Crystal record: Sc3Ag2Ga4 (C2/m)

The starting structure is a calculated one from the Alexandria database (agm003332745).

r2SCAN: meta-GGA DFT (our DFT code), gave the structure
HSE06: hybrid DFT (our DFT code), at the r2SCAN geometry
PBEsol: plane-wave DFT (our DFT code), relaxed for itself
SevenNet-l3i5: machine-learned potential, relaxed for itself

Computing times, on virtual CPUs of a shared AMD EPYC server
Method | k-points | One run
r2SCAN (our DFT code) | 9×9×5 | 1.9 min on 1 CPU
r2SCAN (VASP) | 9×9×5 | not given
PBEsol (our DFT code) | 9×9×5 | 77 s on 1 CPU
r2SCAN (our DFT code, second run) | 9×9×5 | 92 s on 1 CPU
HSE06 (our DFT code) | 9×9×5 | 2.7 min on 12 CPUs
HISS (our DFT code) | 9×9×5 | 60 s on 12 CPUs
SevenNet-l3i5 | n/a | under 1 s on 1 CPU
One run is the wall time to compute the 9-atom cell from scratch, at fixed geometry with those k-points, plus any analysis of its bands, orbitals and charges, which differs between methods.

HSE06 tends to make a metal's bands too wide and its moments too large, so a GGA is often nearer to measurement. The density of states is a broadened average over interpolated bands, and can be 20% or more from the value at the Fermi level itself.

Property | Method and value
Formation energy (eV/atom) | r2SCAN gives −0.539, PBEsol gives −0.543, SevenNet-l3i5 gives −0.504
Volume per atom (Å³) | r2SCAN gives 18.22, PBEsol gives 17.74, SevenNet-l3i5 gives 18.63
Bulk modulus (GPa) | PBEsol gives 93, SevenNet-l3i5 gives 80
Density of states at E_F (states/eV per atom) | r2SCAN gives 0.54, HSE06 gives 0.42, PBEsol gives 0.59
Shear modulus (GPa) | PBEsol gives 54, SevenNet-l3i5 gives 30
Debye temperature from elasticity (K) | PBEsol gives 365, SevenNet-l3i5 gives 278

It has no band gap in r2SCAN, and the states at the Fermi level are mainly Sc d. It has none in HSE06 or HISS either.

At 0 K, PBEsol finds no imaginary vibration at the zone centre, though SevenNet-l3i5 finds it unstable, with imaginary vibration in a supercell of 72 atoms (down to 28i cm⁻¹).

The crystal is monoclinic (C2/m). Its primitive cell in fractional coordinates:
a, b, c = 5.508, 5.508, 8.234 Å; α, β, γ = 114.38°, 114.38°, 47.32°
Sc 0 0 0
Sc 0.3344 0.3344 0.3359
Sc 0.6656 0.6656 0.6641
Ga 0.0385 0.0385 0.3736
Ga 0.9615 0.9615 0.6264
Ga 0.2539 0.2539 0.9234
Ga 0.7461 0.7461 0.0766
Ag 0.3864 0.3864 0.7213
Ag 0.6136 0.6136 0.2787